Magnetic moments of CsNi4F13 (I-4)

The starting structure is that of CsAs4F13 (I-4), with As replaced by Ni.

VASP relaxed the atoms and the lattice in PBE+U, with PBE PAW potentials (F, Ni_pv, Cs_sv), a 520 eV cutoff, Gaussian smearing of 0.05 eV, U = 6.2 eV on Ni d and 4×4×4 k-points along the computed cell's own vectors. r2SCAN was run once at that geometry, with no U, from the same starting spins. The spins are collinear and spin–orbit coupling is left out, so no moment has an orbital part. An atom's moment is the part within a sphere round it, so the atoms' moments needn't add up to the cell's. In a test, such moments on V to Ni lay typically 0.2 to 0.4 μB from measured ordered moments. In a test, a search of spin orders like the one below ended with antiparallel spins for three in four known antiferromagnets, and with parallel ones for seven in eight ferromagnets.

Computing times, on virtual CPUs of a shared Intel Xeon server
Method | k-points | Work | Runs | Total CPU time
PBE+U (VASP) | 4×4×4 | 1 cell of 18 atoms, relaxed | 22 | 23 h
r2SCAN (VASP) | 4×4×4 | 1 cell of 18 atoms, fixed geometry | 1 | 3.2 h
A total includes any relaxation, mostly from another method's geometry, and further runs for band edges, spin states, other properties or references, whose cells and meshes can differ.

A machine-learned potential finds that the relaxed structure, once disturbed, distorts and gains about 126 meV per atom or more. The atoms moved far, or the cell changed much in shape, as it relaxed. So its bonds may not be those of the starting structure. The PBE+U formation energy is against the pure elements, each relaxed by the same method but with no U on Ni. It includes the fitted corrections of Wang et al. (2021) that the Materials Project uses: −0.462 eV for each F and −2.541 eV for each Ni. In a test on known compounds, such values lay typically 0.05 eV per atom from measured enthalpies, and over 0.18 in one case of ten. It doesn't show whether the crystal is stable against other compounds.

The crystal is tetragonal (I-4). Its 18-atom cell in fractional coordinates:
a, b, c = 7.329, 7.329, 7.329 Å; α, β, γ = 107.17°, 107.17°, 114.19°
F 0.6205 0.0171 0.6759
F 0.9829 0.6588 0.6034
F 0.0554 0.3795 0.3966
F 0.3412 0.9446 0.3241
F 0.794 0.9189 0.3125
F 0.75 0.25 0.5
F 0.2723 0.1252 0.6802
F 0.8748 0.555 0.1471
F 0.4079 0.7277 0.8529
F 0.445 0.5921 0.3198
F 0.6064 0.4816 0.6875
F 0.5184 0.206 0.1248
F 0.0811 0.3936 0.8752
Ni 0.5741 0.88 0.3799
Ni 0.12 0.4998 0.6941
Ni 0.8058 0.4259 0.3059
Ni 0.5002 0.1942 0.6201
Cs 0 0 0

Spin moments in μB, in the same order of atoms:
PBE+U: 0.16 −0.16 −0.16 0.16 0.23 0.00 0.25 −0.25 −0.25 0.25 0.23 −0.23 −0.23 2.22 −2.22 −2.22 2.22 0.00
r2SCAN: 0.21 −0.21 −0.21 0.21 0.27 0.00 0.28 −0.28 −0.28 0.28 0.27 −0.27 −0.27 2.10 −2.10 −2.10 2.10 0.00

Net spin moment of the 18-atom cell: PBE+U gives 0.00 μB, r2SCAN gives 0.00 μB
Formation energy: PBE+U gives −1.882 eV/atom
Volume: PBE+U gives 16.75 Å³ per atom

In PBE+U the state given has antiparallel spins that cancel, and a gap at the computed k-points. Its spins started with sizes of 3 μB on Ni. The crystal was first relaxed from a start with parallel spins, and two other patterns of signs were then tried at that geometry. The lower lay 2 meV per atom of Ni below the first state, so it was relaxed in its turn and is the one given. The first had parallel spins, with a net moment of 12.00 μB for this cell. So small a difference leaves the true order open. The relaxation kept the symmetry of the atoms and their starting spins. Any distortions of under 0.02 Å were then averaged out.